In2PtBi2 (C2/c)

The starting structure is that of PtSn4 (Ccce), with Sn replaced by equal parts of In and Bi in one ordered arrangement.

Method
We optimised the atoms and lattice with plane-wave PBE in Quantum ESPRESSO, keeping the symmetry. For comparison we relaxed it with the machine-learned potential PET-OMat-S.

Computing times, on virtual CPUs of a shared server
Method | k-points | One run
PBE (Quantum ESPRESSO) | 6×6×5 | 2.7 min on 16 CPUs
PET-OMat-S | n/a | under 1 s on 1 CPU
One run is the wall time to compute the 10-atom cell from scratch, at fixed geometry with those k-points, plus any analysis of its bands, orbitals and charges, which differs between methods.

The density of states is a broadened average over interpolated bands, and can be 20% or more from the value at the Fermi level itself.

Structure
The crystal is monoclinic (C2/c). Its primitive cell in POSCAR format:
In2PtBi2
1.0
3.2824 -6.0291 -0.0041
-3.2824 -6.0291 -0.0041
0 -0.0946 -6.6725
In Pt Bi
4 2 4
Direct
0.0359 0.199 0.9179
0.199 0.0359 0.4179
0.9641 0.801 0.0821
0.801 0.9641 0.5821
0.2474 0.7526 0.75
0.7526 0.2474 0.25
0.4401 0.2914 0.9275
0.2914 0.4401 0.4275
0.5599 0.7086 0.0725
0.7086 0.5599 0.5725

Stability
At 0 K, PET-OMat-S finds no imaginary vibration in a supercell of 80 atoms.

Properties
Method | Formation energy (eV/atom) | Volume per atom (Å³) | Bulk modulus (GPa) | Density of states at E_F (states/eV per atom)
PBE | −0.190 | 26.41 | n/a | 0.45
PET-OMat-S | −0.191 | 26.50 | 54 | n/a

It has no band gap in PBE.